Relaxed structures: Bi2Se3

The amount of Cl in Bi2Se3 was varied, by putting it in place of one Se atom (6-fold site) in cells of 35, 20 and 10 atoms. In each cell the atoms and the lattice relaxed.

Bi2Se3 (R-3m), relaxed in LDA (GPAW):
{"group": "R-3m", "cell": {"a": 4.101, "c": 27.827}, "sites": [["Bi", "6c", 0, 0, 0.4014], ["Se", "3a", 0, 0, 0], ["Se", "6c", 0, 0, 0.209]]}

Cl substituting for Se (6-fold site) in Bi2Se3 (R-3m), 4.76% Cl, relaxed in PBE+D3(BJ) (VASP):
{"group": "R-3", "cell": {"a": 11.028, "c": 28.489}, "sites": [["Bi", "6c", 0, 0, 0.3985], ["Bi", "18f", 0.0461, 0.8097, 0.2666], ["Bi", "18f", 0.0489, 0.8061, 0.0694], ["Cl", "3a", 0, 0, 0], ["Se", "6c", 0, 0, 0.2119], ["Se", "18f", 0.0459, 0.8085, 0.4549], ["Se", "18f", 0.0476, 0.8087, 0.8779], ["Se", "18f", 0.0483, 0.8098, 0.6668]]}

Cl substituting for Se (6-fold site) in Bi2Se3 (R-3m), 8.33% Cl, relaxed in PBE+D3(BJ) (VASP):
{"group": "R-3m", "cell": {"a": 8.381, "c": 28.116}, "sites": [["Bi", "6c", 0, 0, 0.4003], ["Bi", "18h", 0.0039, 0.502, 0.402], ["Cl", "3a", 0, 0, 0], ["Se", "6c", 0, 0, 0.2109], ["Se", "9e", 0, 0.5, 0], ["Se", "18h", 0.0004, 0.5002, 0.7891]]}

Cl substituting for Se (6-fold site) in Bi2Se3 (R-3m), 8.33% Cl, relaxed in LDA (GPAW):
{"group": "R-3m", "cell": {"a": 8.284, "c": 27.548}, "sites": [["Bi", "6c", 0, 0, 0.4007], ["Bi", "18h", 0.0036, 0.5018, 0.4024], ["Cl", "3a", 0, 0, 0], ["Se", "6c", 0, 0, 0.2098], ["Se", "9e", 0, 0.5, 0], ["Se", "18h", 0.0005, 0.5002, 0.7903]]}

Cl substituting for Se (6-fold site) in Bi2Se3 (R-3m), 16.7% Cl, relaxed in PBE+D3(BJ) (VASP):
10
Lattice="2.1124 3.6588 0 -2.1124 3.6588 0 -2.1124 -1.2196 18.581" pbc="T T T"
Cl 0 0 0
Bi 0 2.439 2.01
Se 0 4.878 3.434
Se -2.112 3.659 5.896
Bi 0 2.439 7.424
Se -2.112 1.22 9.291
Bi -2.112 3.659 11.157
Se 0 2.439 12.685
Se -2.112 1.22 15.147
Bi -2.112 3.659 16.571

Cl substituting for Se (6-fold site) in Bi2Se3 (R-3m), 16.7% Cl, relaxed in r2SCAN+D4 (VASP):
10
Lattice="2.1129 3.6597 0 -2.1129 3.6597 0 -2.1129 -1.2199 19.2166" pbc="T T T"
Cl 0 0 0
Bi 0 2.44 2.026
Se 0 4.88 3.42
Se -2.113 3.66 6.218
Bi 0 2.44 7.728
Se -2.113 1.22 9.608
Bi -2.113 3.66 11.489
Se 0 2.44 12.999
Se -2.113 1.22 15.797
Bi -2.113 3.66 17.19
